Relaxed structures: CaScPt2Al

One point defect at a time was put into CaScPt2Al: Al vacancy; Ca-on-Sc antisite. The perfect cell has 45 atoms. Its lattice was held, and the atoms relaxed.

A neutral Al vacancy in CaScPt2Al (I-4m2), 45-atom cell, relaxed in r2SCAN:
{"group": "I-4m2", "cell": {"a": 12.565, "c": 11.636}, "sites": [["Al", "8h", 0.1711, 0.3289, 0.25], ["Al", "8i", 0, 0.1678, 0.7517], ["Ca", "2a", 0, 0, 0], ["Ca", "8g", 0.1659, 0.1659, 0.5], ["Ca", "8i", 0, 0.3367, 0.0041], ["Pt", "4e", 0, 0, 0.3851], ["Pt", "8i", 0, 0.3163, 0.6035], ["Pt", "8i", 0, 0.3317, 0.3789], ["Pt", "16j", 0.1654, 0.1714, 0.8856], ["Sc", "2c", 0, 0.5, 0.25], ["Sc", "8h", 0.1563, 0.3437, 0.75], ["Sc", "8i", 0, 0.1643, 0.2445]]}

A neutral Al vacancy in CaScPt2Al (I-4m2), 45-atom cell, relaxed in PBEsol:
{"group": "I-4m2", "cell": {"a": 12.478, "c": 11.575}, "sites": [["Al", "8h", 0.1714, 0.3286, 0.25], ["Al", "8i", 0, 0.1675, 0.7509], ["Ca", "2a", 0, 0, 0], ["Ca", "8g", 0.1658, 0.1658, 0.5], ["Ca", "8i", 0, 0.3367, 0.0041], ["Pt", "4e", 0, 0, 0.3854], ["Pt", "8i", 0, 0.3172, 0.6031], ["Pt", "8i", 0, 0.3314, 0.3789], ["Pt", "16j", 0.165, 0.1718, 0.8859], ["Sc", "2c", 0, 0.5, 0.25], ["Sc", "8h", 0.1557, 0.3443, 0.75], ["Sc", "8i", 0, 0.1643, 0.2441]]}

A neutral Ca-on-Sc antisite in CaScPt2Al (I-4m2), 45-atom cell, relaxed in r2SCAN:
{"group": "I-4m2", "cell": {"a": 12.565, "c": 11.636}, "sites": [["Al", "2b", 0, 0, 0.5], ["Al", "8g", 0.169, 0.169, 0], ["Al", "8i", 0, 0.3327, 0.4996], ["Ca", "2a", 0, 0, 0], ["Ca", "2d", 0, 0.5, 0.75], ["Ca", "8h", 0.1659, 0.3341, 0.25], ["Ca", "8i", 0, 0.1673, 0.7494], ["Pt", "4f", 0, 0.5, 0.1356], ["Pt", "8i", 0, 0.1658, 0.3647], ["Pt", "8i", 0, 0.1762, 0.1379], ["Pt", "16j", 0.166, 0.3321, 0.6361], ["Sc", "8g", 0.1658, 0.1658, 0.5], ["Sc", "8i", 0, 0.3351, 0.9977]]}

A neutral Ca-on-Sc antisite in CaScPt2Al (I-4m2), 45-atom cell, relaxed in PBEsol:
{"group": "I-4m2", "cell": {"a": 12.478, "c": 11.575}, "sites": [["Al", "2b", 0, 0, 0.5], ["Al", "8g", 0.1688, 0.1688, 0], ["Al", "8i", 0, 0.3327, 0.4996], ["Ca", "2a", 0, 0, 0], ["Ca", "2d", 0, 0.5, 0.75], ["Ca", "8h", 0.1658, 0.3342, 0.25], ["Ca", "8i", 0, 0.1671, 0.7495], ["Pt", "4f", 0, 0.5, 0.136], ["Pt", "8i", 0, 0.1659, 0.3643], ["Pt", "8i", 0, 0.1761, 0.1381], ["Pt", "16j", 0.1659, 0.3321, 0.6364], ["Sc", "8g", 0.1658, 0.1658, 0.5], ["Sc", "8i", 0, 0.3352, 0.9976]]}
